Relaxed structures: CdZnIn4O8

In CdZnIn4O8, every In atom was replaced by Al, Sc or Ga. Each began in the structure of CdZnIn4O8, and the atoms and the lattice relaxed within its symmetry.

CdZnIn4O8 (F-43m), relaxed in LDA (Quantum ESPRESSO):
{"group": "F-43m", "cell": {"a": 8.957}, "sites": [["Cd", "4b", 0, 0, 0.5], ["In", "16e", 0.1246, 0.1246, 0.1246], ["O", "16e", 0.119, 0.119, 0.881], ["O", "16e", 0.1377, 0.1377, 0.3623], ["Zn", "4d", 0.25, 0.25, 0.75]]}

CdZnIn4O8 (F-43m), relaxed in optB88-vdW (SIESTA):
{"group": "F-43m", "cell": {"a": 9.216}, "sites": [["Cd", "4b", 0, 0, 0.5], ["In", "16e", 0.1247, 0.1247, 0.1247], ["O", "16e", 0.1188, 0.1188, 0.8812], ["O", "16e", 0.1375, 0.1375, 0.3625], ["Zn", "4d", 0.25, 0.25, 0.75]]}

CdZnAl4O8 (F-43m), relaxed in optB88-vdW (SIESTA):
{"group": "F-43m", "cell": {"a": 8.354}, "sites": [["Al", "16e", 0.1255, 0.1255, 0.1255], ["Cd", "4b", 0, 0, 0.5], ["O", "16e", 0.1104, 0.1104, 0.8896], ["O", "16e", 0.1448, 0.1448, 0.3552], ["Zn", "4d", 0.25, 0.25, 0.75]]}

CdZnSc4O8 (F-43m), relaxed in optB88-vdW (SIESTA):
{"group": "F-43m", "cell": {"a": 8.927}, "sites": [["Cd", "4b", 0, 0, 0.5], ["O", "16e", 0.1155, 0.1155, 0.8845], ["O", "16e", 0.1411, 0.1411, 0.3589], ["Sc", "16e", 0.1251, 0.1251, 0.1251], ["Zn", "4d", 0.25, 0.25, 0.75]]}

CdZnGa4O8 (F-43m), relaxed in LDA (Quantum ESPRESSO):
{"group": "F-43m", "cell": {"a": 8.407}, "sites": [["Cd", "4b", 0, 0, 0.5], ["Ga", "16e", 0.1251, 0.1251, 0.1251], ["O", "16e", 0.1134, 0.1134, 0.8866], ["O", "16e", 0.1425, 0.1425, 0.3575], ["Zn", "4d", 0.25, 0.25, 0.75]]}

CdZnGa4O8 (F-43m), relaxed in optB88-vdW (SIESTA):
{"group": "F-43m", "cell": {"a": 8.62}, "sites": [["Cd", "4b", 0, 0, 0.5], ["Ga", "16e", 0.1252, 0.1252, 0.1252], ["O", "16e", 0.1132, 0.1132, 0.8868], ["O", "16e", 0.1425, 0.1425, 0.3575], ["Zn", "4d", 0.25, 0.25, 0.75]]}

CdZnSc4O8 (F-43m), held on the lattice of CdZnIn4O8, relaxed in PBEsol (VASP):
{"group": "F-43m", "cell": {"a": 9.078}, "sites": [["Cd", "4b", 0, 0, 0.5], ["O", "16e", 0.1145, 0.1145, 0.8855], ["O", "16e", 0.1416, 0.1416, 0.3584], ["Sc", "16e", 0.1253, 0.1253, 0.1253], ["Zn", "4d", 0.25, 0.25, 0.75]]}

CdZnSc4O8 (F-43m), held on the lattice of CdZnIn4O8, relaxed in optB88-vdW (SIESTA):
{"group": "F-43m", "cell": {"a": 9.216}, "sites": [["Cd", "4b", 0, 0, 0.5], ["O", "16e", 0.1133, 0.1133, 0.8867], ["O", "16e", 0.1423, 0.1423, 0.3577], ["Sc", "16e", 0.1254, 0.1254, 0.1254], ["Zn", "4d", 0.25, 0.25, 0.75]]}
